SnSbSe2 (P21/m)

The starting structure is a calculated one from the Alexandria database (agm005755170).

Structure relaxed by r2SCAN in the program VASP. Relaxed separately: PBEsol (VASP) and the machine-learned potential SevenNet-l3i5.

Computing times, on virtual CPUs of a shared Intel Xeon server
Method | k-points | One run
r2SCAN (VASP) | 9×10×4 | not given
r2SCAN (GPAW) | 9×10×4 | 7.2 min on 8 CPUs
PBEsol (VASP) | 9×10×4 | not given
MVS (VASP) | 9×10×4 | not given
TPSS (VASP) | 9×10×4 | not given
HSE06 (VASP) | 8×8×4 | not given
SevenNet-l3i5 | n/a | under 1 s on 1 CPU
One run is the wall time to compute the 8-atom cell from scratch, at fixed geometry with those k-points, plus any analysis of its bands, orbitals and charges, which differs between methods. HSE06 (VASP) takes its exact exchange from every second k-point along each axis.

A machine-learned potential finds that this structure, once disturbed, distorts and gains at least 5 meV per atom. The density of states is a broadened average over interpolated bands, and can be 20% or more from the value at the Fermi level itself. The k-mesh alone can make changes of about 3% in the density of states, so its trend here is hardly resolved.

data_SnSbSe2
_symmetry_space_group_name_H-M 'P21/m'
_symmetry_Int_Tables_number 11
_cell_length_a 5.058
_cell_length_b 4.117
_cell_length_c 11.218
_cell_angle_alpha 90
_cell_angle_beta 92.44
_cell_angle_gamma 90
loop_
_atom_site_label
_atom_site_fract_x
_atom_site_fract_y
_atom_site_fract_z
Se1 0.0569 0.75 0.3582
Se2 0.5389 0.25 0.1452
Sn1 0.2121 0.75 0.0743
Sb1 0.6828 0.25 0.4402

Property | Method and value
Formation energy (eV/atom) | r2SCAN gives −0.259, PBEsol gives −0.257, SevenNet-l3i5 gives −0.250
Volume per atom (Å³) | r2SCAN gives 29.17, PBEsol gives 26.51, SevenNet-l3i5 gives 28.92
Density of states at E_F (states/eV per atom) | r2SCAN gives 0.18, PBEsol gives 0.17

It has no band gap in r2SCAN, and the states at the Fermi level are mainly Se p and Sb p. It has none in HSE06 either.

At 0 K, SevenNet-l3i5 finds almost no stiffness against one strain.